Relaxed structures: Si4GeCSn2

Biaxial strain was applied to Si4GeCSn2 in the (001) plane. Positive strain is tensile. Indices refer to the conventional cell of the ordered crystal (Cm). The atoms and the rest of the lattice relaxed, so that the only stress is the imposed one.

Si4GeCSn2 (Cm), relaxed in TPSS (VASP):
{"group": "Cm", "cell": {"a": 14.546, "b": 3.888, "c": 6.752, "beta": 117.52}, "sites": [["C", "2a", 0.0375, 0.5, 0.8972], ["Ge", "2a", 0.0363, 0, 0.3462], ["Si", "2a", 0.1893, 0.5, 0.0446], ["Si", "2a", 0.2197, 0, 0.5368], ["Si", "2a", 0.275, 0.5, 0.4371], ["Si", "2a", 0.4828, 0, 0.1087], ["Sn", "2a", 0.2799, 0, 0.953], ["Sn", "2a", 0.4795, 0.5, 0.6764]]}

Si4GeCSn2 (Cm), relaxed in LDA (CP2K):
{"group": "Cm", "cell": {"a": 14.257, "b": 3.817, "c": 6.617, "beta": 117.42}, "sites": [["C", "2a", 0.4629, 0, 0.1056], ["Ge", "2a", 0.4641, 0.5, 0.6537], ["Si", "2a", 0.0179, 0.5, 0.8911], ["Si", "2a", 0.2238, 0, 0.5606], ["Si", "2a", 0.2808, 0.5, 0.4612], ["Si", "2a", 0.3096, 0, 0.9562], ["Sn", "2a", 0.0206, 0, 0.3249], ["Sn", "2a", 0.2203, 0.5, 0.0467]]}

Si4GeCSn2 (Cm), -0.75% biaxial strain in the (001) plane, relaxed in r2SCAN (VASP):
{"group": "Cm", "cell": {"a": 14.361, "b": 3.839, "c": 6.728, "beta": 117.12}, "sites": [["C", "2a", 0.0377, 0.5, 0.8974], ["Ge", "2a", 0.0356, 0, 0.3468], ["Si", "2a", 0.1908, 0.5, 0.0452], ["Si", "2a", 0.2187, 0, 0.5368], ["Si", "2a", 0.2755, 0.5, 0.437], ["Si", "2a", 0.4824, 0, 0.1101], ["Sn", "2a", 0.2797, 0, 0.95], ["Sn", "2a", 0.4795, 0.5, 0.6767]]}

Si4GeCSn2 (Cm), -0.75% biaxial strain in the (001) plane, relaxed in PBEsol (VASP):
{"group": "Cm", "cell": {"a": 14.321, "b": 3.826, "c": 6.713, "beta": 117.04}, "sites": [["C", "2a", 0.4629, 0, 0.1049], ["Ge", "2a", 0.4647, 0.5, 0.6537], ["Si", "2a", 0.0174, 0.5, 0.8909], ["Si", "2a", 0.2239, 0, 0.563], ["Si", "2a", 0.2812, 0.5, 0.4622], ["Si", "2a", 0.3104, 0, 0.9549], ["Sn", "2a", 0.0201, 0, 0.3222], ["Sn", "2a", 0.2196, 0.5, 0.0482]]}

Si4GeCSn2 (Cm), -0.75% biaxial strain in the (001) plane, relaxed in TPSS (VASP):
{"group": "Cm", "cell": {"a": 14.435, "b": 3.86, "c": 6.768, "beta": 117.09}, "sites": [["C", "2a", 0.0378, 0.5, 0.8985], ["Ge", "2a", 0.0356, 0, 0.3467], ["Si", "2a", 0.1898, 0.5, 0.0456], ["Si", "2a", 0.2193, 0, 0.536], ["Si", "2a", 0.2754, 0.5, 0.4358], ["Si", "2a", 0.4826, 0, 0.1094], ["Sn", "2a", 0.2798, 0, 0.9499], ["Sn", "2a", 0.4798, 0.5, 0.6782]]}

Si4GeCSn2 (Cm), -0.75% biaxial strain in the (001) plane, relaxed in LDA (CP2K):
{"group": "Cm", "cell": {"a": 14.157, "b": 3.787, "c": 6.631, "beta": 117.02}, "sites": [["C", "2a", 0.0373, 0.5, 0.8952], ["Ge", "2a", 0.0354, 0, 0.3468], ["Si", "2a", 0.1907, 0.5, 0.0448], ["Si", "2a", 0.2188, 0, 0.5386], ["Si", "2a", 0.2765, 0.5, 0.4381], ["Si", "2a", 0.482, 0, 0.1093], ["Sn", "2a", 0.2797, 0, 0.9509], ["Sn", "2a", 0.4796, 0.5, 0.6764]]}

Si4GeCSn2 (Cm), +0.75% biaxial strain in the (001) plane, relaxed in r2SCAN (VASP):
{"group": "Cm", "cell": {"a": 14.464, "b": 3.897, "c": 6.705, "beta": 117.07}, "sites": [["C", "2a", 0.0374, 0.5, 0.179], ["Ge", "2a", 0.0366, 0, 0.7276], ["Si", "2a", 0.1902, 0.5, 0.3366], ["Si", "2a", 0.2193, 0, 0.9011], ["Si", "2a", 0.275, 0.5, 0.1104], ["Si", "2a", 0.4827, 0, 0.8563], ["Sn", "2a", 0.2797, 0, 0.6044], ["Sn", "2a", 0.4791, 0.5, 0.2845]]}

Si4GeCSn2 (Cm), +0.75% biaxial strain in the (001) plane, relaxed in PBEsol (VASP):
{"group": "Cm", "cell": {"a": 14.42, "b": 3.884, "c": 6.681, "beta": 117.03}, "sites": [["C", "2a", 0.0366, 0.5, 0.18], ["Ge", "2a", 0.0364, 0, 0.7274], ["Si", "2a", 0.1889, 0.5, 0.3348], ["Si", "2a", 0.2196, 0, 0.9008], ["Si", "2a", 0.2757, 0.5, 0.1115], ["Si", "2a", 0.4828, 0, 0.8577], ["Sn", "2a", 0.2803, 0, 0.6033], ["Sn", "2a", 0.4796, 0.5, 0.2843]]}

Si4GeCSn2 (Cm), +0.75% biaxial strain in the (001) plane, relaxed in TPSS (VASP):
{"group": "Cm", "cell": {"a": 14.531, "b": 3.918, "c": 6.739, "beta": 117.05}, "sites": [["C", "2a", 0.0373, 0.5, 0.1781], ["Ge", "2a", 0.0367, 0, 0.7281], ["Si", "2a", 0.1891, 0.5, 0.3342], ["Si", "2a", 0.22, 0, 0.903], ["Si", "2a", 0.2749, 0.5, 0.111], ["Si", "2a", 0.4828, 0, 0.8577], ["Sn", "2a", 0.2797, 0, 0.6039], ["Sn", "2a", 0.4795, 0.5, 0.284]]}

Si4GeCSn2 (Cm), +0.75% biaxial strain in the (001) plane, relaxed in LDA (CP2K):
{"group": "Cm", "cell": {"a": 14.267, "b": 3.844, "c": 6.604, "beta": 117.07}, "sites": [["C", "2a", 0.0369, 0.5, 0.1801], ["Ge", "2a", 0.0364, 0, 0.7269], ["Si", "2a", 0.1901, 0.5, 0.3373], ["Si", "2a", 0.2195, 0, 0.9], ["Si", "2a", 0.276, 0.5, 0.1113], ["Si", "2a", 0.4822, 0, 0.856], ["Sn", "2a", 0.2797, 0, 0.6036], ["Sn", "2a", 0.4792, 0.5, 0.2847]]}

Si4GeCSn2 (Cm), +1.5% biaxial strain in the (001) plane, relaxed in r2SCAN (VASP):
{"group": "Cm", "cell": {"a": 14.434, "b": 3.926, "c": 6.696, "beta": 116.42}, "sites": [["C", "2a", 0.0373, 0.5, 0.1792], ["Ge", "2a", 0.037, 0, 0.7288], ["Si", "2a", 0.1899, 0.5, 0.3368], ["Si", "2a", 0.2195, 0, 0.9017], ["Si", "2a", 0.2749, 0.5, 0.1089], ["Si", "2a", 0.4829, 0, 0.8571], ["Sn", "2a", 0.2796, 0, 0.6023], ["Sn", "2a", 0.479, 0.5, 0.2854]]}

Si4GeCSn2 (Cm), +1.5% biaxial strain in the (001) plane, relaxed in PBEsol (VASP):
{"group": "Cm", "cell": {"a": 14.377, "b": 3.913, "c": 6.667, "beta": 116.32}, "sites": [["C", "2a", 0.0365, 0.5, 0.1804], ["Ge", "2a", 0.0368, 0, 0.7289], ["Si", "2a", 0.1886, 0.5, 0.335], ["Si", "2a", 0.2199, 0, 0.9014], ["Si", "2a", 0.2756, 0.5, 0.1098], ["Si", "2a", 0.4829, 0, 0.8584], ["Sn", "2a", 0.2802, 0, 0.6007], ["Sn", "2a", 0.4796, 0.5, 0.2853]]}

Si4GeCSn2 (Cm), +1.5% biaxial strain in the (001) plane, relaxed in TPSS (VASP):
{"group": "Cm", "cell": {"a": 14.491, "b": 3.947, "c": 6.727, "beta": 116.35}, "sites": [["C", "2a", 0.0371, 0.5, 0.1785], ["Ge", "2a", 0.0372, 0, 0.7296], ["Si", "2a", 0.1887, 0.5, 0.3342], ["Si", "2a", 0.2203, 0, 0.9034], ["Si", "2a", 0.2748, 0.5, 0.1093], ["Si", "2a", 0.483, 0, 0.8586], ["Sn", "2a", 0.2796, 0, 0.6012], ["Sn", "2a", 0.4794, 0.5, 0.2851]]}

Si4GeCSn2 (Cm), +1.5% biaxial strain in the (001) plane, relaxed in LDA (CP2K):
{"group": "Cm", "cell": {"a": 14.232, "b": 3.873, "c": 6.593, "beta": 116.38}, "sites": [["C", "2a", 0.0368, 0.5, 0.1804], ["Ge", "2a", 0.0368, 0, 0.7282], ["Si", "2a", 0.1897, 0.5, 0.3375], ["Si", "2a", 0.2197, 0, 0.9006], ["Si", "2a", 0.2759, 0.5, 0.1097], ["Si", "2a", 0.4824, 0, 0.8568], ["Sn", "2a", 0.2796, 0, 0.6013], ["Sn", "2a", 0.4791, 0.5, 0.2856]]}

Si4GeCSn2 (Cm), +1.5% biaxial strain in the (001) plane, other dimensions held, relaxed in r2SCAN (VASP):
{"group": "Cm", "cell": {"a": 14.568, "b": 3.926, "c": 6.738, "beta": 116.98}, "sites": [["C", "2a", 0.0378, 0.5, 0.1785], ["Ge", "2a", 0.0368, 0, 0.7282], ["Si", "2a", 0.1902, 0.5, 0.3367], ["Si", "2a", 0.2191, 0, 0.9015], ["Si", "2a", 0.2748, 0.5, 0.11], ["Si", "2a", 0.4828, 0, 0.8564], ["Sn", "2a", 0.2793, 0, 0.6046], ["Sn", "2a", 0.4792, 0.5, 0.2842]]}

Si4GeCSn2 (Cm), +1.5% biaxial strain in the (001) plane, other dimensions held, relaxed in PBEsol (VASP):
{"group": "Cm", "cell": {"a": 14.534, "b": 3.913, "c": 6.718, "beta": 116.99}, "sites": [["C", "2a", 0.0371, 0.5, 0.1794], ["Ge", "2a", 0.0366, 0, 0.728], ["Si", "2a", 0.189, 0.5, 0.3349], ["Si", "2a", 0.2193, 0, 0.9013], ["Si", "2a", 0.2755, 0.5, 0.1112], ["Si", "2a", 0.4829, 0, 0.8576], ["Sn", "2a", 0.2798, 0, 0.6038], ["Sn", "2a", 0.4797, 0.5, 0.2838]]}

Si4GeCSn2 (Cm), +1.5% biaxial strain in the (001) plane, other dimensions held, relaxed in TPSS (VASP):
{"group": "Cm", "cell": {"a": 14.643, "b": 3.947, "c": 6.775, "beta": 116.99}, "sites": [["C", "2a", 0.0377, 0.5, 0.1776], ["Ge", "2a", 0.0369, 0, 0.7287], ["Si", "2a", 0.1892, 0.5, 0.3343], ["Si", "2a", 0.2197, 0, 0.9033], ["Si", "2a", 0.2747, 0.5, 0.1106], ["Si", "2a", 0.4829, 0, 0.8577], ["Sn", "2a", 0.2792, 0, 0.6043], ["Sn", "2a", 0.4796, 0.5, 0.2835]]}

Si4GeCSn2 (Cm), +1.5% biaxial strain in the (001) plane, other dimensions held, relaxed in LDA (CP2K):
{"group": "Cm", "cell": {"a": 14.378, "b": 3.873, "c": 6.636, "beta": 117.0}, "sites": [["C", "2a", 0.0374, 0.5, 0.1796], ["Ge", "2a", 0.0367, 0, 0.7276], ["Si", "2a", 0.1901, 0.5, 0.3373], ["Si", "2a", 0.2192, 0, 0.9004], ["Si", "2a", 0.2758, 0.5, 0.111], ["Si", "2a", 0.4823, 0, 0.856], ["Sn", "2a", 0.2793, 0, 0.6038], ["Sn", "2a", 0.4793, 0.5, 0.2843]]}
